Relaxed structures from a DFT study of interstitial P in GaSb (F-43m)

They can include metastable forms and reference structures, such as a clean host or a free molecule. Learned potentials proposed many of the starting structures, and made any amorphous part.

A periodic cell (Ga64PSb64, charge -1), relaxed in r2SCAN+rVV10:
129
Lattice="-12.2093 0 12.2093 0 12.2093 12.2093 -12.2093 12.2093 0" pbc="T T T"
Ga -3.055 3.064 0.02
Sb -11.284 13.226 2.354
Ga -6.095 3.054 3.043
Ga -12.212 9.209 3.02
Ga -15.151 12.214 2.992
Ga -9.149 12.135 3.366
Sb -4.575 4.581 4.58
Sb -7.625 7.643 4.556
Sb -13.743 13.776 4.611
Sb -10.678 10.524 4.748
Ga -6.106 6.121 6.078
Ga -0.009 6.119 6.109
Ga -12.221 12.193 6.109
Ga -6.073 12.194 6.135
Ga -15.272 15.258 6.119
Ga -9.153 15.274 6.126
Ga -9.134 9.039 6.203
Sb -7.624 4.594 7.601
Sb -4.579 7.634 7.625
Sb -13.754 10.681 7.638
Sb -7.625 10.671 7.642
Sb -16.759 13.706 7.579
Sb -10.689 13.733 7.625
Sb -13.741 16.791 7.627
Sb -10.707 7.569 7.668
Ga -6.031 3.053 9.037
Ga -0.034 9.057 9.08
Ga -9.155 12.21 9.148
Ga -12.209 15.264 9.147
Ga -9.146 6.096 9.157
Ga -3.057 6.101 9.155
Ga -12.213 9.159 9.152
Ga -6.086 9.164 9.169
Ga -15.276 12.197 9.173
Ga -3.034 12.18 9.181
Ga -6.093 15.256 9.161
Ga -9.148 18.322 9.176
Sb -19.766 13.783 10.528
Sb -10.74 4.648 10.639
Sb -7.627 7.628 10.678
Sb -13.764 7.655 10.673
Sb -16.826 10.699 10.698
Sb -10.685 10.688 10.677
Sb -4.548 10.654 10.71
Sb -13.74 13.74 10.675
Sb -7.624 13.73 10.682
Sb -16.8 16.778 10.652
Sb -10.683 16.786 10.683
Sb -13.757 19.825 10.681
Ga -9.17 3.1 12.002
Ga -6.151 6.046 12.198
Ga -18.312 6.112 12.2
Ga -12.231 6.152 12.204
Ga -15.293 9.168 12.206
Ga -9.148 9.165 12.199
Ga -12.215 12.212 12.204
Ga -6.081 12.205 12.198
Ga -18.38 12.259 12.179
Ga -15.272 15.268 12.197
Ga -9.151 15.258 12.206
Ga -12.21 18.317 12.203
Ga -15.235 21.339 12.278
P -22.126 13.222 12.458
Sb -13.625 22.966 13.591
Sb -13.753 4.632 13.733
Sb -16.828 7.666 13.742
Sb -10.682 7.653 13.73
Sb -13.748 10.688 13.728
Sb -7.617 10.686 13.729
Sb -19.966 10.805 13.734
Sb -16.801 13.735 13.711
Sb -10.682 13.734 13.732
Sb -4.563 13.728 13.742
Sb -19.913 16.728 13.697
Sb -13.74 16.788 13.728
Sb -7.625 16.79 13.73
Sb -16.817 19.785 13.705
Sb -10.69 19.847 13.733
Ga -9.133 6.127 15.234
Ga -18.404 9.232 15.189
Ga -18.332 15.256 15.231
Ga -9.157 18.319 15.249
Ga -18.285 21.355 15.235
Ga -15.295 6.139 15.258
Ga -12.218 9.167 15.259
Ga -15.281 12.213 15.253
Ga -9.148 12.208 15.255
Ga -12.215 15.26 15.254
Ga -15.277 18.301 15.262
Ga -12.245 3.24 15.376
Sb -13.741 19.864 16.742
Sb -16.725 22.898 16.711
Sb -13.744 7.642 16.786
Sb -16.817 10.678 16.758
Sb -10.681 10.686 16.783
Sb -13.743 13.732 16.781
Sb -7.623 13.741 16.779
Sb -16.809 16.773 16.775
Sb -10.678 16.785 16.775
Sb -22.844 16.873 16.833
Sb -19.817 19.847 16.767
Sb -19.779 13.766 16.86
Ga -6.065 12.184 18.241
Ga -9.149 9.145 18.291
Ga -15.285 9.171 18.296
Ga -12.211 12.211 18.312
Ga -15.285 15.243 18.306
Ga -9.16 15.256 18.313
Ga -18.316 18.308 18.31
Ga -12.224 18.322 18.267
Ga -15.262 21.364 18.296
Sb -13.739 10.673 19.827
Sb -10.681 13.732 19.843
Sb -13.754 16.804 19.792
Sb -22.876 19.81 19.81
Sb -16.787 19.843 19.827
Sb -19.804 22.884 19.778
Sb -16.766 13.712 19.87
Sb -19.833 16.797 19.86
Ga -12.223 15.294 21.324
Ga -15.263 18.312 21.349
Ga -21.328 24.387 21.323
Ga -18.314 21.369 21.351
Sb -22.89 22.766 22.72
Sb -13.758 13.799 22.858
Sb -16.781 16.794 22.895
Sb -19.838 19.864 22.905
Ga -12.038 12.306 24.129
Ga -21.397 21.39 24.406

A periodic cell (Ga64PSb64, atomic moments summing to 0.5 μB), relaxed in r2SCAN+rVV10:
129
Lattice="-12.2093 0 12.2093 0 12.2093 12.2093 -12.2093 12.2093 0" pbc="T T T"
Ga -3.063 3.053 0.018
Sb -11.303 13.28 2.365
Ga -15.204 12.225 3.039
Ga -6.102 3.055 3.055
Ga -9.154 6.1 3.057
Ga -3.086 6.142 3.066
Ga -12.197 9.159 3.058
Ga -0.115 3.29 3.192
Ga -9.117 12.036 3.288
Sb -4.579 4.583 4.587
Sb -7.629 7.635 4.575
Sb -13.769 13.785 4.642
Sb -10.677 10.528 4.748
Ga -9.154 3.051 6.107
Ga -3.082 3.066 6.149
Ga -6.109 6.112 6.095
Ga -0.016 6.134 6.127
Ga -3.072 9.173 6.107
Ga -12.214 12.204 6.116
Ga -6.101 12.196 6.126
Ga -9.168 15.261 6.129
Ga -9.131 9.042 6.217
Sb -7.627 4.59 7.621
Sb -4.577 7.628 7.633
Sb -13.742 10.681 7.641
Sb -16.766 13.711 7.607
Sb -10.688 13.731 7.643
Sb -13.741 16.799 7.643
Sb -10.703 7.571 7.686
Sb -7.623 10.667 7.657
Ga -6.017 3.074 9.066
Ga -0.016 9.11 9.112
Ga -21.327 12.207 9.131
Ga -9.142 6.097 9.174
Ga -12.212 9.157 9.166
Ga -6.081 9.156 9.178
Ga -15.263 12.196 9.177
Ga -9.151 12.206 9.165
Ga -3.029 12.197 9.188
Ga -12.212 15.264 9.16
Ga -6.102 15.256 9.162
Ga -15.257 18.324 9.173
Ga -9.154 18.31 9.166
Sb -19.742 13.788 10.551
Sb -10.737 4.635 10.65
Sb -13.761 7.65 10.682
Sb -7.624 7.634 10.69
Sb -16.811 10.689 10.696
Sb -10.684 10.687 10.687
Sb -4.556 10.675 10.71
Sb -13.736 13.737 10.685
Sb -7.627 13.734 10.689
Sb -16.781 16.79 10.679
Sb -10.682 16.785 10.687
Sb -13.732 19.843 10.69
Ga -9.138 3.119 12.018
Ga -12.224 6.151 12.209
Ga -15.282 9.168 12.216
Ga -9.153 9.161 12.208
Ga -12.211 12.21 12.212
Ga -6.096 12.207 12.211
Ga -18.342 12.253 12.182
Ga -15.261 15.263 12.21
Ga -9.153 15.258 12.212
Ga -18.341 18.277 12.211
Ga -12.208 18.311 12.211
Ga -6.101 18.31 12.208
Ga -15.246 21.347 12.241
Ga -9.169 21.356 12.208
P -22.061 13.229 12.573
Sb -13.781 4.65 13.716
Sb -16.815 7.65 13.742
Sb -10.686 7.652 13.74
Sb -19.883 10.727 13.718
Sb -13.74 10.687 13.736
Sb -7.627 10.686 13.735
Sb -16.788 13.733 13.729
Sb -10.683 13.735 13.737
Sb -4.575 13.731 13.748
Sb -19.892 16.749 13.715
Sb -13.736 16.786 13.738
Sb -7.627 16.789 13.736
Sb -16.798 19.806 13.727
Sb -10.682 19.834 13.74
Sb -13.678 22.915 13.693
Ga -9.144 6.124 15.243
Ga -18.358 9.188 15.233
Ga -18.334 15.247 15.237
Ga -18.295 21.364 15.244
Ga -12.215 9.169 15.269
Ga -15.27 12.208 15.264
Ga -9.154 12.209 15.261
Ga -12.212 15.257 15.263
Ga -15.273 18.294 15.271
Sb -13.747 7.651 16.796
Sb -16.808 10.686 16.779
Sb -10.682 10.69 16.79
Sb -13.739 13.732 16.789
Sb -7.628 13.738 16.786
Sb -19.836 13.751 16.82
Sb -16.812 16.767 16.783
Sb -10.682 16.784 16.787
Sb -22.855 16.869 16.846
Sb -19.824 19.846 16.775
Sb -13.742 19.839 16.776
Sb -16.75 22.89 16.753
Ga -9.152 9.15 18.297
Ga -12.208 12.213 18.318
Ga -6.083 12.194 18.273
Ga -15.281 15.244 18.311
Ga -18.317 18.308 18.312
Ga -12.218 18.307 18.302
Ga -15.259 21.36 18.314
Sb -13.737 10.685 19.838
Sb -10.677 13.736 19.842
Sb -19.837 16.787 19.848
Sb -13.754 16.787 19.818
Sb -22.878 19.831 19.831
Sb -16.79 19.839 19.838
Sb -19.821 22.885 19.805
Sb -16.778 13.72 19.866
Ga -12.215 15.277 21.341
Ga -15.262 18.31 21.36
Ga -18.316 21.367 21.359
Sb -22.865 22.811 22.789
Sb -13.724 13.777 22.899
Sb -16.782 16.788 22.893
Sb -19.836 19.842 22.896
Ga -12.115 12.213 24.271

A periodic cell (Ga64PSb64, charge -1), relaxed in r2SCAN+rVV10:
129
Lattice="-12.2093 0 12.2093 0 12.2093 12.2093 -12.2093 12.2093 0" pbc="T T T"
Sb -11.249 13.14 2.431
Ga -12.185 9.227 3.013
Ga -15.163 12.235 3.01
Ga -9.085 12.154 3.428
Sb -4.579 4.582 4.571
Sb -7.632 7.653 4.552
Sb -13.778 13.804 4.639
Sb -10.666 10.532 4.754
Ga -3.084 3.074 6.136
Ga -6.107 6.133 6.064
Ga -0.007 6.092 6.092
Ga -15.251 9.165 6.087
Ga -12.224 12.212 6.103
Ga -9.144 15.289 6.145
Ga -9.138 9.036 6.222
Ga -6.052 12.196 6.159
Sb -7.619 4.597 7.596
Sb -4.581 7.63 7.622
Sb -13.743 10.684 7.638
Sb -7.62 10.661 7.648
Sb -16.769 13.702 7.595
Sb -10.681 13.732 7.629
Sb -13.741 16.794 7.637
Sb -10.698 7.558 7.689
Ga -0.033 9.041 9.034
Ga -6.036 3.07 9.052
Ga -9.144 6.072 9.181
Ga -3.054 6.115 9.162
Ga -12.214 9.155 9.155
Ga -6.093 9.152 9.173
Ga -15.274 12.202 9.169
Ga -9.151 12.207 9.153
Ga -3.061 12.197 9.154
Ga -12.208 15.262 9.153
Ga -6.094 15.264 9.17
Sb -19.766 13.801 10.542
Sb -10.741 4.611 10.649
Sb -7.629 7.62 10.688
Sb -13.764 7.652 10.678
Sb -16.824 10.701 10.696
Sb -10.681 10.68 10.68
Sb -4.563 10.662 10.696
Sb -13.737 13.736 10.682
Sb -7.628 13.734 10.684
Sb -16.792 16.782 10.658
Sb -10.684 16.791 10.681
Sb -13.749 19.845 10.676
Ga -9.232 3.017 12.048
Ga -15.265 3.068 12.218
Ga -18.31 6.123 12.203
Ga -12.233 6.139 12.2
Ga -21.397 9.195 12.202
Ga -15.293 9.171 12.209
Ga -9.154 9.158 12.209
Ga -12.212 12.207 12.206
Ga -6.094 12.208 12.202
Ga -18.371 12.267 12.175
Ga -15.27 15.267 12.201
Ga -9.157 15.266 12.208
Ga -18.362 18.25 12.217
Ga -12.216 18.322 12.2
Ga -15.218 21.403 12.255
P -22.267 13.139 12.479
Sb -13.59 23.021 13.611
Sb -13.735 4.605 13.734
Sb -10.684 7.631 13.732
Sb -16.821 7.661 13.749
Sb -13.744 10.682 13.732
Sb -7.619 10.68 13.731
Sb -19.961 10.821 13.736
Sb -16.794 13.73 13.718
Sb -10.683 13.732 13.731
Sb -4.565 13.729 13.732
Sb -19.934 16.69 13.698
Sb -13.74 16.79 13.73
Sb -7.626 16.796 13.726
Sb -16.793 19.805 13.688
Sb -10.684 19.843 13.725
Ga -9.136 6.105 15.236
Ga -18.4 9.241 15.19
Ga -18.328 15.255 15.235
Ga -6.1 15.263 15.247
Ga -18.274 21.358 15.233
Ga -15.278 6.129 15.252
Ga -12.211 9.161 15.258
Ga -15.276 12.21 15.258
Ga -9.153 12.206 15.256
Ga -12.214 15.262 15.254
Ga -15.27 18.324 15.253
Ga -9.16 18.32 15.255
Ga -12.231 3.189 15.365
Sb -13.726 19.884 16.729
Sb -16.723 22.899 16.717
Sb -13.737 7.632 16.784
Sb -16.815 10.675 16.763
Sb -10.685 10.684 16.784
Sb -13.741 13.732 16.78
Sb -7.625 13.735 16.776
Sb -22.847 16.842 16.819
Sb -16.807 16.79 16.76
Sb -10.683 16.788 16.778
Sb -19.813 19.839 16.752
Sb -19.739 13.782 16.912
Ga -9.148 9.138 18.28
Ga -15.283 9.164 18.29
Ga -12.211 12.213 18.314
Ga -6.065 12.189 18.251
Ga -15.285 15.262 18.289
Ga -9.156 15.262 18.307
Ga -18.312 18.319 18.308
Ga -12.217 18.349 18.265
Sb -13.75 10.672 19.815
Sb -10.676 13.733 19.834
Sb -13.756 16.823 19.772
Sb -22.871 19.784 19.78
Sb -16.787 19.852 19.826
Sb -19.813 22.884 19.773
Sb -16.766 13.736 19.863
Sb -19.823 16.811 19.871
Ga -12.229 15.307 21.287
Ga -15.265 18.322 21.348
Ga -21.321 24.401 21.325
Ga -21.355 18.333 21.39
Ga -18.318 21.379 21.351
Sb -22.879 22.73 22.673
Sb -13.79 13.813 22.793
Sb -16.779 16.801 22.894
Sb -19.838 19.874 22.911
Ga -12.106 12.255 24.011

A periodic cell (Ga64PSb64, charge +1), relaxed in r2SCAN+rVV10:
129
Lattice="-12.2093 0 12.2093 0 12.2093 12.2093 -12.2093 12.2093 0" pbc="T T T"
Ga -9.165 9.167 0.001
Ga -12.206 12.204 0.004
Ga -9.139 6.141 3.052
Ga -12.209 9.166 3.054
Ga -9.148 12.202 3.066
Ga -12.203 15.226 3.066
Ga -3.078 5.957 3.153
Sb -7.58 7.662 4.549
Sb -10.678 10.677 4.587
Sb -13.738 13.715 4.591
Sb -4.605 4.486 4.669
Ga -9.156 3.063 6.11
Ga -12.206 6.144 6.121
Ga -6.099 6.117 6.106
Ga -15.263 9.165 6.103
Ga -9.147 9.156 6.113
Ga -18.309 12.211 6.109
Ga -12.204 12.202 6.114
Ga -9.168 15.27 6.101
Ga -15.235 15.225 6.153
Sb -7.637 4.606 7.624
Sb -4.581 7.648 7.628
Sb -13.76 10.699 7.644
Sb -7.631 10.695 7.633
Sb -16.804 13.747 7.644
Sb -10.692 13.744 7.628
Sb -13.731 16.823 7.613
Sb -10.709 7.661 7.684
Ga -3.051 6.125 9.149
Ga -9.183 12.205 9.15
Ga -15.246 12.275 9.148
Ga -6.143 15.21 9.128
Ga -12.203 15.305 9.131
Ga -6.106 3.09 9.156
Ga -9.154 6.115 9.165
Ga -12.265 9.21 9.226
Ga -6.106 9.171 9.159
Ga -21.359 12.211 9.167
Ga -3.054 12.204 9.155
Sb -13.705 7.351 10.572
Sb -16.849 10.786 10.63
Sb -10.595 4.488 10.657
Sb -7.635 7.648 10.684
Sb -10.7 10.716 10.727
Sb -4.579 10.685 10.687
Sb -7.649 13.715 10.684
Sb -19.83 13.753 10.671
Sb -13.736 13.812 10.672
Sb -16.793 16.824 10.681
Sb -10.68 16.801 10.681
Sb -13.733 19.847 10.681
Ga -6.196 18.208 12.099
Ga -12.111 5.957 12.185
Ga -6.113 6.126 12.214
Ga -9.162 9.164 12.217
Ga -3.051 9.16 12.21
Ga -6.112 12.203 12.21
Ga -18.328 12.279 12.23
Ga -12.089 12.426 12.18
Ga -21.326 15.227 12.243
Ga -3.037 15.232 12.221
Ga -15.262 15.32 12.214
Ga -9.123 15.3 12.194
Ga -12.206 18.326 12.205
Ga -15.14 9.935 12.338
P -14.573 7.824 12.902
Sb -13.724 4.537 13.749
Sb -10.734 7.643 13.695
Sb -19.833 10.701 13.712
Sb -7.637 10.685 13.744
Sb -22.882 13.715 13.743
Sb -4.583 13.725 13.735
Sb -16.802 13.814 13.741
Sb -19.86 16.823 13.743
Sb -13.729 16.82 13.748
Sb -10.683 19.849 13.735
Sb -16.789 19.85 13.737
Sb -13.738 22.893 13.737
Sb -16.902 7.352 13.77
Sb -10.598 13.842 13.779
Sb -7.633 16.781 13.757
Sb -13.55 11.134 13.928
Ga -9.206 6.134 15.246
Ga -18.249 9.214 15.205
Ga -12.261 9.186 15.215
Ga -6.111 9.158 15.264
Ga -9.162 12.202 15.278
Ga -6.107 15.237 15.273
Ga -18.345 15.307 15.275
Ga -12.194 15.323 15.285
Ga -15.272 18.329 15.271
Ga -15.266 24.415 15.264
Ga -15.299 12.426 15.39
Sb -13.778 7.643 16.742
Sb -16.749 10.715 16.779
Sb -10.688 10.661 16.785
Sb -19.846 13.747 16.788
Sb -7.642 13.728 16.8
Sb -22.903 16.788 16.778
Sb -16.792 16.802 16.797
Sb -10.659 16.839 16.81
Sb -19.87 19.852 16.771
Sb -13.737 19.851 16.789
Sb -16.792 22.892 16.789
Sb -13.702 13.845 16.88
Ga -12.225 6.132 18.268
Ga -15.255 9.165 18.316
Ga -18.322 12.209 18.298
Ga -12.197 12.204 18.31
Ga -18.355 18.316 18.287
Ga -21.358 21.381 18.326
Ga -15.279 15.308 18.361
Sb -13.729 10.689 19.836
Sb -16.789 13.719 19.83
Sb -10.673 13.724 19.834
Sb -19.848 16.786 19.836
Sb -13.71 16.792 19.845
Sb -16.812 19.836 19.805
Sb -22.911 19.851 19.814
Sb -19.822 22.897 19.858
Ga -15.379 18.208 21.281
Ga -21.396 18.316 21.332
Ga -12.21 9.159 21.361
Ga -12.2 15.239 21.366
Ga -18.318 21.324 21.367
Sb -13.729 13.721 22.889
Sb -16.813 16.695 22.875
Sb -19.879 19.836 22.873
Sb -22.895 22.895 22.888

A periodic cell (Ga64PSb64, atomic moments summing to 0.5 μB), relaxed in r2SCAN+rVV10:
129
Lattice="-12.2093 0 12.2093 0 12.2093 12.2093 -12.2093 12.2093 0" pbc="T T T"
Sb -11.039 13.346 2.422
Ga -15.212 12.236 3.041
Ga -6.105 3.059 3.056
Ga -9.155 6.108 3.062
Ga -3.075 6.133 3.06
Ga -12.189 9.177 3.058
Ga -0.15 3.227 3.201
Ga -9.056 11.982 3.443
Sb -4.578 4.582 4.585
Sb -7.625 7.642 4.575
Sb -13.792 13.767 4.668
Sb -10.694 10.497 4.805
Ga -9.158 3.053 6.109
Ga -6.101 6.125 6.092
Ga -0.015 6.104 6.106
Ga -15.262 9.159 6.104
Ga -12.225 12.203 6.143
Ga -9.167 15.26 6.145
Ga -3.082 3.082 6.16
Ga -6.061 12.185 6.163
Ga -9.115 9.027 6.253
Sb -7.622 4.594 7.612
Sb -4.576 7.636 7.634
Sb -16.771 13.708 7.611
Sb -10.703 7.561 7.698
Sb -13.756 10.677 7.66
Sb -7.61 10.663 7.676
Sb -10.69 13.729 7.656
Sb -13.741 16.807 7.659
Ga -6.025 3.087 9.069
Ga -0.021 9.065 9.06
Ga -9.135 6.088 9.182
Ga -3.056 6.129 9.184
Ga -12.213 9.153 9.171
Ga -6.074 9.151 9.197
Ga -15.281 12.202 9.187
Ga -9.152 12.204 9.172
Ga -3.047 12.2 9.166
Ga -12.215 15.268 9.172
Ga -6.102 15.259 9.165
Ga -9.152 18.316 9.173
Sb -19.742 13.784 10.548
Sb -10.748 4.634 10.634
Sb -13.766 7.648 10.686
Sb -7.621 7.622 10.702
Sb -16.825 10.69 10.709
Sb -10.684 10.68 10.69
Sb -4.548 10.68 10.716
Sb -13.74 13.735 10.691
Sb -7.627 13.736 10.69
Sb -16.785 16.791 10.682
Sb -10.682 16.789 10.692
Sb -13.731 19.852 10.693
Ga -9.187 3.077 11.99
Ga -18.316 6.113 12.211
Ga -12.222 6.15 12.206
Ga -15.289 9.167 12.22
Ga -9.152 9.159 12.212
Ga -12.212 12.209 12.214
Ga -6.099 12.21 12.212
Ga -18.354 12.261 12.2
Ga -15.265 15.265 12.214
Ga -9.155 15.263 12.216
Ga -3.076 15.273 12.216
Ga -18.337 18.276 12.231
Ga -12.21 18.317 12.213
Ga -9.183 21.375 12.206
Ga -15.192 21.415 12.261
P -22.207 13.177 12.442
Sb -13.768 4.627 13.711
Sb -10.683 7.639 13.739
Sb -16.817 7.65 13.75
Sb -13.742 10.684 13.736
Sb -7.626 10.684 13.737
Sb -19.919 10.756 13.731
Sb -16.789 13.731 13.736
Sb -10.684 13.735 13.737
Sb -4.577 13.737 13.743
Sb -19.919 16.71 13.7
Sb -13.738 16.79 13.739
Sb -7.629 16.793 13.737
Sb -16.771 19.834 13.718
Sb -10.681 19.838 13.742
Sb -13.592 23.014 13.703
Ga -9.153 6.094 15.239
Ga -18.369 9.21 15.222
Ga -18.352 15.235 15.24
Ga -18.295 21.359 15.243
Ga -12.213 9.164 15.264
Ga -15.266 12.208 15.268
Ga -9.156 12.21 15.261
Ga -12.212 15.263 15.261
Ga -15.277 18.306 15.268
Sb -16.753 22.893 16.75
Sb -13.739 7.639 16.791
Sb -16.804 10.678 16.776
Sb -10.683 10.685 16.787
Sb -13.736 13.734 16.787
Sb -7.631 13.74 16.785
Sb -22.869 16.824 16.829
Sb -16.823 16.771 16.768
Sb -10.682 16.786 16.787
Sb -19.827 19.828 16.76
Sb -13.742 19.853 16.768
Sb -19.786 13.74 16.894
Ga -9.147 9.143 18.285
Ga -15.276 9.167 18.307
Ga -12.208 12.212 18.316
Ga -6.083 12.201 18.274
Ga -15.287 15.254 18.291
Ga -18.317 18.311 18.311
Ga -12.215 18.324 18.291
Sb -13.74 10.68 19.829
Sb -10.679 13.732 19.842
Sb -13.763 16.803 19.792
Sb -22.868 19.797 19.796
Sb -16.792 19.841 19.836
Sb -19.819 22.881 19.794
Sb -16.768 13.732 19.865
Sb -19.835 16.793 19.854
Ga -12.23 15.291 21.307
Ga -21.33 24.404 21.338
Ga -15.265 18.316 21.356
Ga -18.319 21.371 21.361
Sb -22.884 22.758 22.732
Sb -13.773 13.8 22.84
Sb -16.792 16.799 22.891
Sb -19.841 19.853 22.903
Ga -12.112 12.257 24.126

A periodic cell (Ga27PSb27, atomic moments summing to 0.5 μB), relaxed in r2SCAN+rVV10:
55
Lattice="9.157 0 -9.157 0 9.157 -9.157 9.157 9.157 0" pbc="T T T"
Ga 12.205 12.208 -18.262
Sb 10.683 10.674 -16.761
Sb 13.742 13.749 -16.769
Sb 16.795 16.809 -16.77
Ga 9.117 12.167 -15.254
Ga 9.171 6.163 -15.211
Ga 6.108 9.16 -15.238
Ga 15.264 12.278 -15.172
Sb 10.79 7.667 -13.767
Sb 7.62 10.663 -13.685
Sb 13.709 10.691 -13.744
Sb 10.636 13.724 -13.75
Sb 16.785 13.805 -13.671
Sb 13.682 16.814 -13.744
Ga 9.145 3.069 -12.181
Ga 9.282 9.241 -12.227
Ga 15.243 9.175 -12.211
Ga 12.101 12.131 -12.238
Ga 15.037 15.143 -12.226
P 8.775 7.132 -11.57
Sb 10.764 4.534 -10.695
Sb 13.736 7.638 -10.679
Sb 16.778 10.685 -10.68
Sb 4.514 10.781 -10.731
Sb 13.573 13.599 -10.694
Sb 7.623 13.769 -10.673
Sb 10.666 16.791 -10.682
Sb 10.658 10.703 -10.598
Sb 6.807 7.193 -10.006
Ga 9.159 0.016 -9.152
Ga 6.101 3.073 -9.164
Ga 9.261 6.122 -9.245
Ga 12.192 15.258 -9.157
Ga 15.262 6.131 -9.133
Ga 12.239 9.174 -9.134
Ga 6.018 9.45 -9.088
Ga 9.15 12.279 -9.115
Sb 7.696 4.569 -7.667
Sb 4.591 7.659 -7.675
Sb 10.665 7.67 -7.637
Sb 13.755 10.705 -7.611
Sb 7.646 10.784 -7.553
Sb 10.68 13.782 -7.583
Ga 6.148 6.12 -6.179
Ga 3.096 9.133 -6.153
Ga 3.062 3.069 -6.095
Ga 12.169 6.087 -6.117
Ga 9.142 9.171 -6.089
Sb 4.629 4.607 -4.629
Sb 7.605 7.647 -4.588
Sb 10.663 10.718 -4.579
Ga 6.115 3.097 -3.06
Ga 3.101 6.093 -3.076
Ga 9.14 6.122 -3.066
Ga 12.172 9.176 -3.043

A periodic cell (Ga27PSb27, charge +1), relaxed in HSE06:
55
Lattice="9.157 0 -9.157 0 9.157 -9.157 9.157 9.157 0" pbc="T T T"
Ga 18.297 18.292 -18.303
Sb 10.658 10.655 -16.769
Sb 13.712 13.707 -16.795
Sb 16.745 16.759 -16.819
Ga 15.251 18.254 -15.256
Ga 12.192 9.19 -15.213
Ga 9.176 12.183 -15.216
Sb 10.718 7.348 -13.838
Sb 13.687 16.76 -13.761
Sb 7.62 10.659 -13.735
Sb 13.723 10.692 -13.687
Sb 16.766 13.647 -13.736
Sb 10.672 13.763 -13.732
Ga 15.182 15.164 -12.311
Ga 15.252 9.144 -12.19
Ga 6.143 12.178 -12.174
Ga 12.292 12.354 -12.215
Ga 12.202 18.292 -12.206
Ga 9.329 9.72 -12.028
P 9.85 7.579 -11.495
Sb 10.69 4.501 -10.663
Sb 13.685 7.625 -10.715
Sb 4.589 10.651 -10.692
Sb 16.769 10.666 -10.659
Sb 7.618 13.763 -10.676
Sb 10.675 16.789 -10.67
Sb 7.508 7.339 -10.633
Sb 13.771 13.778 -10.612
Sb 10.873 11.022 -10.479
Ga 15.194 6.092 -9.182
Ga 12.18 9.136 -9.164
Ga 6.141 9.182 -9.157
Ga 9.156 5.942 -9.059
Ga 3.057 6.151 -9.128
Ga 3.058 12.138 -9.142
Ga 15.256 12.176 -9.121
Ga 9.134 12.35 -9.057
Sb 10.63 7.626 -7.659
Sb 4.59 7.668 -7.601
Sb 13.725 10.643 -7.618
Sb 7.66 10.69 -7.625
Sb 10.73 13.778 -7.573
Sb 7.598 4.508 -7.539
Ga 12.168 6.093 -6.156
Ga 9.037 15.168 -6.16
Ga 3.066 3.022 -6.086
Ga 6.109 6.109 -6.085
Ga 9.154 9.145 -6.09
Ga 6.07 12.163 -6.121
Sb 4.66 4.504 -4.592
Sb 7.622 7.641 -4.565
Sb 10.686 10.667 -4.573
Ga 3.136 5.943 -3.043
Ga 9.149 6.12 -3.043
Ga 9.154 12.16 -3.03

A periodic cell (Ga27PSb27, net moment 1 μB), relaxed in HSE06:
55
Lattice="9.157 0 -9.157 0 9.157 -9.157 9.157 9.157 0" pbc="T T T"
Ga 15.256 15.233 -18.278
Sb 13.683 13.714 -16.794
Sb 16.828 16.792 -16.848
Sb 10.021 10.241 -15.97
Ga 9.165 6.129 -15.259
Ga 6.179 9.17 -15.292
Ga 15.238 12.213 -15.272
Ga 12.238 9.031 -15.037
Sb 16.761 13.762 -13.761
Sb 13.777 16.817 -13.777
Sb 7.668 10.706 -13.727
Sb 13.744 10.711 -13.686
Sb 10.728 13.812 -13.684
Sb 10.696 7.502 -13.584
Ga 6.1 6.125 -12.216
Ga 15.275 9.145 -12.171
Ga 9.172 9.152 -12.19
Ga 6.146 12.19 -12.245
Ga 12.201 12.219 -12.169
Ga 18.289 12.233 -12.241
Sb 4.613 10.72 -10.77
Sb 10.7 16.743 -10.762
Sb 10.595 4.613 -10.672
Sb 7.593 7.676 -10.681
Sb 10.68 10.69 -10.659
Sb 16.788 10.735 -10.67
Sb 7.611 13.734 -10.682
Sb 13.733 13.77 -10.67
Sb 13.744 7.625 -10.646
Ga 9.124 6.18 -9.15
Ga 6.058 9.209 -9.168
Ga 9.149 12.227 -9.15
Ga 6.083 3.068 -9.139
Ga 3.028 6.114 -9.142
Ga 12.222 9.171 -9.139
P 2.418 10.162 -8.761
Sb 7.553 4.684 -7.655
Sb 4.514 7.696 -7.634
Sb 10.675 7.666 -7.617
Sb 7.613 10.698 -7.635
Sb 13.745 10.694 -7.605
Sb 10.681 13.737 -7.615
Ga 3.056 3.064 -6.085
Ga 12.221 6.14 -6.113
Ga 6.02 6.167 -6.113
Ga 9.138 9.182 -6.095
Ga 9.052 3.33 -6.016
Sb 4.591 4.581 -4.56
Sb 7.608 7.642 -4.587
Sb 10.678 10.695 -4.572
Ga 9.112 6.104 -3.051
Ga 12.236 9.154 -3.087
Ga 3.085 6.025 -2.958
Ga 0.086 0.032 -0.12
Ga 3.039 3.132 -0.132
